Relaxed structures: Al6P4SbAs

Films of Al6P4SbAs with (010) faces were cut to different thicknesses. Each has the bulk's composition, and bare surfaces. Indices refer to the conventional cell of the ordered crystal (Cm). The in-plane lattice was held at the bulk's, and all atoms relaxed.

The (010) surface of Al6P4SbAs (Cm), 6.0 Å film, relaxed in PBEsol (VASP):
12
Lattice="6.8756 0 0 -2.2877 6.4843 0 0 0 17.3191" pbc="T T F"
P -0.004 2.459 6.48
P 2.268 5.67 6.48
Al 6.612 0.187 6.935
Al 2.071 3.4 7.06
As 3.604 2.315 8.66
Al -0.862 2.914 8.66
Sb -0.953 5.54 8.66
Al 1.554 6.327 8.66
Al 2.071 3.4 10.259
Al 6.612 0.187 10.384
P -0.004 2.459 10.839
P 2.268 5.67 10.839
